Relaxed structures: Cu2SnTe3

In Cu2SnTe3, one Cu atom in 10 was replaced by Mg or Au. All runs used one cell of 30 atoms, in which the atoms and the lattice relaxed.

Mg substituting for Cu in Cu2SnTe3 (Cm), 1 in 10, relaxed in r2SCAN:
30
Lattice="6.6718 6.525 3.0518 6.6707 -6.5215 3.0469 8.8938 -0.0014 -6.0961" pbc="T T T"
Te 11.097 -0.012 -4.42
Cu 11.192 -2.22 -3.079
Cu 11.068 2.205 -3.085
Te 13.34 2.199 -1.814
Te 17.792 -2.362 -1.714
Te 13.373 -2.338 -1.714
Te 17.778 2.335 -1.691
Te 8.892 2.373 -1.716
Te 9.061 -2.317 -1.597
Te 13.336 -6.374 -1.474
Sn 17.731 -0.017 -0.181
Sn 13.336 -0.046 -0.115
Sn 4.459 0.053 -0.09
Sn 8.916 0.073 -0.114
Cu 8.902 -4.323 0.05
Cu 13.34 -4.241 0.032
Cu 8.822 4.323 -0.031
Mg 13.339 4.274 0.029
Te 6.672 -4.176 1.341
Te 6.637 4.158 1.325
Te 11.126 -4.174 1.35
Te 10.952 4.197 1.459
Te 6.71 -0.029 1.698
Te 11.112 0.006 1.716
Te 15.564 0.023 1.702
Cu 11.1 -2.221 3.042
Cu 6.719 2.204 3.007
Cu 6.692 -2.238 3.057
Cu 11.11 2.188 3.102
Sn 13.378 -0.014 5.894

Mg substituting for Cu in Cu2SnTe3 (Cm), 1 in 10, relaxed in PBEsol:
30
Lattice="6.5766 6.4841 3.0357 6.5754 -6.4805 3.0309 8.7662 -0.0012 -6.0627" pbc="T T T"
Te 10.94 -0.011 -4.366
Cu 11.038 -2.204 -3.071
Cu 10.909 2.191 -3.072
Te 13.148 2.196 -1.828
Te 17.537 -2.373 -1.715
Te 13.184 -2.343 -1.713
Te 17.523 2.342 -1.689
Te 8.764 2.389 -1.72
Te 8.957 -2.327 -1.588
Te 13.148 -6.316 -1.442
Sn 17.471 -0.018 -0.184
Sn 13.141 -0.042 -0.119
Sn 4.402 0.052 -0.098
Sn 8.791 0.077 -0.124
Cu 8.772 -4.293 0.047
Cu 13.148 -4.209 0.028
Mg 13.149 4.245 0.033
Cu 8.691 4.297 -0.032
Te 6.576 -4.122 1.326
Te 10.965 -4.126 1.333
Te 6.536 4.101 1.306
Te 10.772 4.144 1.456
Te 6.616 -0.032 1.726
Te 10.954 0.004 1.748
Te 15.335 0.024 1.734
Cu 6.597 -2.225 3.039
Cu 10.939 -2.21 3.021
Cu 6.624 2.189 2.989
Cu 10.952 2.172 3.087
Sn 13.191 -0.016 5.846

Au substituting for Cu in Cu2SnTe3 (Cm), 1 in 10, relaxed in r2SCAN:
30
Lattice="6.58 6.5136 3.0471 6.5801 -6.518 3.0563 8.7727 0.0042 -6.1019" pbc="T T T"
Te 6.576 0.082 -4.457
Te 10.936 0.015 -4.415
Cu 11.032 -2.202 -3.086
Cu 10.932 2.224 -3.071
Te 13.155 2.257 -1.786
Te 13.192 -2.34 -1.696
Te 17.551 -2.331 -1.689
Te 8.765 2.345 -1.693
Te 17.529 2.342 -1.702
Te 8.924 -2.353 -1.625
Sn 8.796 0.009 -0.156
Sn 13.161 -0.007 -0.172
Sn 17.535 0.012 -0.17
Sn 4.38 0.008 -0.138
Cu 8.796 -4.32 0.028
Cu 13.162 -4.27 0.003
Cu 8.707 4.309 -0.023
Au 13.164 4.247 0.095
Te 6.593 -4.164 1.348
Te 6.54 4.175 1.349
Te 10.981 -4.188 1.371
Te 10.825 4.168 1.428
Te 6.599 -0.02 1.685
Te 10.981 0.014 1.702
Te 15.346 0.003 1.693
Cu 6.601 -2.224 3.048
Cu 10.95 -2.211 3.033
Cu 6.595 2.203 3.011
Cu 10.961 2.204 3.085
Sn 13.151 0.008 5.912

Au substituting for Cu in Cu2SnTe3 (Cm), 1 in 10, relaxed in PBEsol:
30
Lattice="6.5281 6.4619 3.0202 6.5272 -6.4654 3.0296 8.6988 0.0051 -6.0395" pbc="T T T"
Te 6.523 0.104 -4.385
Te 10.847 0.015 -4.338
Cu 10.94 -2.186 -3.053
Cu 10.842 2.209 -3.039
Te 13.047 2.263 -1.782
Te 13.08 -2.338 -1.687
Te 17.407 -2.328 -1.678
Te 8.695 2.346 -1.685
Te 17.385 2.343 -1.694
Te 8.845 -2.361 -1.624
Sn 8.724 0.003 -0.152
Sn 13.054 -0.003 -0.162
Sn 17.39 0.015 -0.156
Sn 4.347 0.004 -0.131
Cu 8.721 -4.29 0.03
Cu 13.053 -4.219 0.023
Cu 8.64 4.27 -0.011
Au 13.057 4.248 0.063
Te 6.54 -4.111 1.328
Te 10.886 -4.135 1.35
Te 6.483 4.115 1.321
Te 10.743 4.108 1.406
Te 6.547 -0.025 1.7
Te 10.891 0.012 1.716
Te 15.219 -0.002 1.714
Cu 6.548 -2.207 3.026
Cu 10.859 -2.193 3.006
Cu 6.545 2.181 2.982
Cu 10.878 2.181 3.064
Sn 13.053 0.003 5.861
